Relaxed structures: In2Ga4As3Sb3

In In2Ga4As3Sb3, one In atom in 6 was replaced by Al, Cd or Pb. All runs used one cell of 36 atoms, in which the atoms and the lattice relaxed.

In2Ga4As3Sb3 (P31m), relaxed in HSE06:
{"group": "P31m", "cell": {"a": 7.389, "c": 7.025}, "sites": [["As", "3c", 0, 0.6829, 0.6336], ["Ga", "1a", 0, 0, 0.5155], ["Ga", "3c", 0, 0.6724, 0.9861], ["In", "2b", "1/3", "2/3", 0.5117], ["Sb", "1a", 0, 0, 0.1334], ["Sb", "2b", "1/3", "2/3", 0.1096]]}

In2Ga4As3Sb3 (P31m), relaxed in HISS:
{"group": "P31m", "cell": {"a": 7.336, "c": 6.981}, "sites": [["As", "3c", 0, 0.317, 0.3663], ["Ga", "1a", 0, 0, 0.4845], ["Ga", "3c", 0, 0.3277, 0.0142], ["In", "2b", "1/3", "2/3", 0.4882], ["Sb", "1a", 0, 0, 0.8666], ["Sb", "2b", "1/3", "2/3", 0.8902]]}

Al substituting for In in In2Ga4As3Sb3 (P31m), 1 in 6, relaxed in r2SCAN:
{"group": "R3", "cell": {"a": 12.737, "c": 20.983}, "sites": [["Al", "3a", 0, 0, 0.8279], ["As", "9b", 0.2099, 0.7716, 0.1221], ["As", "9b", 0.2115, 0.7718, 0.7876], ["As", "9b", 0.2163, 0.7667, 0.4577], ["Ga", "9b", 0.001, 0.6691, 0.8282], ["Ga", "9b", 0.2181, 0.7757, 0.0049], ["Ga", "9b", 0.2192, 0.7748, 0.3398], ["Ga", "9b", 0.2194, 0.7748, 0.6699], ["In", "3a", 0, 0, 0.1629], ["In", "3a", 0, 0, 0.4955], ["In", "9b", 0.0005, 0.3324, 0.8295], ["Sb", "3a", 0, 0, 0.2972], ["Sb", "3a", 0, 0, 0.6297], ["Sb", "3a", 0, 0, 0.957], ["Sb", "9b", 0.0009, 0.3337, 0.2976], ["Sb", "9b", 0.001, 0.6673, 0.2891]]}

Al substituting for In in In2Ga4As3Sb3 (P31m), 1 in 6, relaxed in PBEsol:
{"group": "R3", "cell": {"a": 12.71, "c": 20.915}, "sites": [["Al", "3a", 0, 0, 0.4941], ["As", "9b", 0.2103, 0.7718, 0.789], ["As", "9b", 0.2117, 0.7718, 0.4545], ["As", "9b", 0.2162, 0.7671, 0.1246], ["Ga", "9b", 0.0009, 0.6689, 0.4948], ["Ga", "9b", 0.218, 0.7758, 0.6717], ["Ga", "9b", 0.2191, 0.7749, 0.0067], ["Ga", "9b", 0.2194, 0.7747, 0.3368], ["In", "3a", 0, 0, 0.1619], ["In", "3a", 0, 0, 0.8295], ["In", "9b", 0.0004, 0.3324, 0.4959], ["Sb", "3a", 0, 0, 0.2961], ["Sb", "3a", 0, 0, 0.6235], ["Sb", "3a", 0, 0, 0.9637], ["Sb", "9b", 0.0009, 0.3337, 0.964], ["Sb", "9b", 0.001, 0.6673, 0.9556]]}

Al substituting for In in In2Ga4As3Sb3 (P31m), 1 in 6, relaxed in HSE06:
{"group": "R3", "cell": {"a": 12.751, "c": 21.007}, "sites": [["Al", "3a", 0, 0, 0.4946], ["As", "9b", 0.2106, 0.772, 0.789], ["As", "9b", 0.212, 0.772, 0.4545], ["As", "9b", 0.2166, 0.7671, 0.1245], ["Ga", "9b", 0.0009, 0.669, 0.495], ["Ga", "9b", 0.2183, 0.7759, 0.6715], ["Ga", "9b", 0.2194, 0.775, 0.0063], ["Ga", "9b", 0.2195, 0.7749, 0.3365], ["In", "3a", 0, 0, 0.1622], ["In", "3a", 0, 0, 0.8296], ["In", "9b", 0.0005, 0.3324, 0.4961], ["Sb", "3a", 0, 0, 0.2961], ["Sb", "3a", 0, 0, 0.6236], ["Sb", "3a", 0, 0, 0.9636], ["Sb", "9b", 0.0009, 0.3336, 0.9639], ["Sb", "9b", 0.0009, 0.6673, 0.9559]]}

Al substituting for In in In2Ga4As3Sb3 (P31m), 1 in 6, relaxed in HISS:
{"group": "R3", "cell": {"a": 12.661, "c": 20.872}, "sites": [["Al", "3a", 0, 0, 0.4945], ["As", "9b", 0.2106, 0.7719, 0.7889], ["As", "9b", 0.2119, 0.772, 0.4545], ["As", "9b", 0.2163, 0.7674, 0.1243], ["Ga", "9b", 0.0009, 0.6688, 0.495], ["Ga", "9b", 0.2183, 0.7759, 0.6716], ["Ga", "9b", 0.2193, 0.775, 0.0063], ["Ga", "9b", 0.2195, 0.775, 0.3367], ["In", "3a", 0, 0, 0.1623], ["In", "3a", 0, 0, 0.8296], ["In", "9b", 0.0005, 0.3324, 0.4961], ["Sb", "3a", 0, 0, 0.2961], ["Sb", "3a", 0, 0, 0.6239], ["Sb", "3a", 0, 0, 0.9635], ["Sb", "9b", 0.0008, 0.3336, 0.9638], ["Sb", "9b", 0.0008, 0.6672, 0.9559]]}

Cd substituting for In in In2Ga4As3Sb3 (P31m), 1 in 6, relaxed in r2SCAN:
{"group": "R3", "cell": {"a": 12.768, "c": 21.065}, "sites": [["As", "9b", 0.2102, 0.7725, 0.4562], ["As", "9b", 0.2105, 0.7707, 0.1221], ["As", "9b", 0.2117, 0.7732, 0.7886], ["Cd", "3a", 0, 0, 0.4957], ["Ga", "9b", 0.0007, 0.6651, 0.827], ["Ga", "9b", 0.2172, 0.7763, 0.0061], ["Ga", "9b", 0.218, 0.7761, 0.6715], ["Ga", "9b", 0.2194, 0.7745, 0.3393], ["In", "3a", 0, 0, 0.1628], ["In", "3a", 0, 0, 0.8288], ["In", "9b", 0.0034, 0.3346, 0.1619], ["Sb", "3a", 0, 0, 0.2975], ["Sb", "3a", 0, 0, 0.6288], ["Sb", "3a", 0, 0, 0.9634], ["Sb", "9b", 0.001, 0.3336, 0.2965], ["Sb", "9b", 0.0011, 0.6674, 0.2882]]}

Cd substituting for In in In2Ga4As3Sb3 (P31m), 1 in 6, relaxed in PBEsol:
{"group": "R3", "cell": {"a": 12.721, "c": 20.965}, "sites": [["As", "9b", 0.2105, 0.7727, 0.4564], ["As", "9b", 0.2113, 0.7703, 0.1224], ["As", "9b", 0.2119, 0.7732, 0.7887], ["Cd", "3a", 0, 0, 0.4958], ["Ga", "9b", 0.0006, 0.665, 0.8272], ["Ga", "9b", 0.2173, 0.7763, 0.006], ["Ga", "9b", 0.218, 0.7761, 0.6713], ["Ga", "9b", 0.2195, 0.7745, 0.3393], ["In", "3a", 0, 0, 0.1629], ["In", "3a", 0, 0, 0.8288], ["In", "9b", 0.0034, 0.3345, 0.1619], ["Sb", "3a", 0, 0, 0.2974], ["Sb", "3a", 0, 0, 0.6282], ["Sb", "3a", 0, 0, 0.9633], ["Sb", "9b", 0.0011, 0.3336, 0.2964], ["Sb", "9b", 0.0012, 0.6676, 0.2881]]}

Cd substituting for In in In2Ga4As3Sb3 (P31m), 1 in 6, relaxed in HSE06:
{"group": "R3", "cell": {"a": 12.77, "c": 21.146}, "sites": [["As", "9b", 0.2108, 0.7728, 0.4563], ["As", "9b", 0.2111, 0.7712, 0.1218], ["As", "9b", 0.2121, 0.7734, 0.7886], ["Cd", "3a", 0, 0, 0.4959], ["Ga", "9b", 0.0005, 0.6649, 0.8274], ["Ga", "9b", 0.2172, 0.7764, 0.0062], ["Ga", "9b", 0.2181, 0.7762, 0.6718], ["Ga", "9b", 0.2196, 0.7745, 0.3398], ["In", "3a", 0, 0, 0.1629], ["In", "3a", 0, 0, 0.8289], ["In", "9b", 0.0033, 0.3345, 0.162], ["Sb", "3a", 0, 0, 0.2968], ["Sb", "3a", 0, 0, 0.6285], ["Sb", "3a", 0, 0, 0.9628], ["Sb", "9b", 0.0012, 0.3336, 0.2959], ["Sb", "9b", 0.0013, 0.6675, 0.2881]]}

Pb substituting for In in In2Ga4As3Sb3 (P31m), 1 in 6, spin-polarized, relaxed in r2SCAN:
{"group": "R3", "cell": {"a": 12.859, "c": 21.097}, "sites": [["As", "9b", 0.2048, 0.7778, 0.1201], ["As", "9b", 0.2102, 0.772, 0.4558], ["As", "9b", 0.2118, 0.7725, 0.789], ["Ga", "9b", 0.0024, 0.6688, 0.8279], ["Ga", "9b", 0.2172, 0.7765, 0.3387], ["Ga", "9b", 0.2173, 0.7769, 0.0035], ["Ga", "9b", 0.2184, 0.7756, 0.6716], ["In", "3a", 0, 0, 0.1635], ["In", "3a", 0, 0, 0.829], ["In", "9b", 0.0004, 0.3348, 0.496], ["Pb", "3a", 0, 0, 0.4948], ["Sb", "3a", 0, 0, 0.2984], ["Sb", "3a", 0, 0, 0.6357], ["Sb", "3a", 0, 0, 0.9637], ["Sb", "9b", 0.0002, 0.6661, 0.2885], ["Sb", "9b", 0.0004, 0.3344, 0.2969]]}

Pb substituting for In in In2Ga4As3Sb3 (P31m), 1 in 6, spin-polarized, relaxed in PBEsol:
{"group": "R3", "cell": {"a": 12.818, "c": 20.988}, "sites": [["As", "9b", 0.2052, 0.7776, 0.1205], ["As", "9b", 0.2105, 0.7722, 0.4559], ["As", "9b", 0.2119, 0.7723, 0.7892], ["Ga", "9b", 0.0022, 0.6689, 0.828], ["Ga", "9b", 0.2171, 0.7767, 0.3384], ["Ga", "9b", 0.2174, 0.7769, 0.0034], ["Ga", "9b", 0.2184, 0.7754, 0.6716], ["In", "3a", 0, 0, 0.1636], ["In", "3a", 0, 0, 0.8286], ["In", "9b", 0.0004, 0.3349, 0.496], ["Pb", "3a", 0, 0, 0.495], ["Sb", "3a", 0, 0, 0.2984], ["Sb", "3a", 0, 0, 0.6359], ["Sb", "3a", 0, 0, 0.9633], ["Sb", "9b", 0.0002, 0.3344, 0.2969], ["Sb", "9b", 0.0007, 0.6674, 0.6218]]}

Pb substituting for In in In2Ga4As3Sb3 (P31m), 1 in 6, spin-polarized, relaxed in HSE06:
{"group": "R3", "cell": {"a": 12.874, "c": 21.095}, "sites": [["As", "9b", 0.2052, 0.7781, 0.454], ["As", "9b", 0.2108, 0.7723, 0.7893], ["As", "9b", 0.2124, 0.7727, 0.1225], ["Ga", "9b", 0.0027, 0.6691, 0.1614], ["Ga", "9b", 0.2173, 0.777, 0.337], ["Ga", "9b", 0.2176, 0.7765, 0.6718], ["Ga", "9b", 0.2187, 0.7757, 0.0049], ["In", "3a", 0, 0, 0.1621], ["In", "3a", 0, 0, 0.4971], ["In", "9b", 0.0004, 0.335, 0.8294], ["Pb", "3a", 0, 0, 0.8272], ["Sb", "3a", 0, 0, 0.2966], ["Sb", "3a", 0, 0, 0.6318], ["Sb", "3a", 0, 0, 0.9678], ["Sb", "9b", 0.0001, 0.666, 0.622], ["Sb", "9b", 0.0002, 0.3342, 0.63]]}

Pb substituting for In in In2Ga4As3Sb3 (P31m), 1 in 6, spin-polarized, relaxed in HISS:
{"group": "R3", "cell": {"a": 12.779, "c": 20.953}, "sites": [["As", "9b", 0.2051, 0.7782, 0.1206], ["As", "9b", 0.2108, 0.7723, 0.4558], ["As", "9b", 0.2124, 0.7727, 0.7891], ["Ga", "9b", 0.0027, 0.6692, 0.8282], ["Ga", "9b", 0.2174, 0.7771, 0.0038], ["Ga", "9b", 0.2176, 0.7765, 0.3384], ["Ga", "9b", 0.2187, 0.7757, 0.6716], ["In", "3a", 0, 0, 0.1639], ["In", "3a", 0, 0, 0.8288], ["In", "9b", 0.0005, 0.335, 0.4961], ["Pb", "3a", 0, 0, 0.4937], ["Sb", "3a", 0, 0, 0.2985], ["Sb", "3a", 0, 0, 0.6341], ["Sb", "3a", 0, 0, 0.9633], ["Sb", "9b", 0, 0.666, 0.2887], ["Sb", "9b", 0.0002, 0.3342, 0.2967]]}
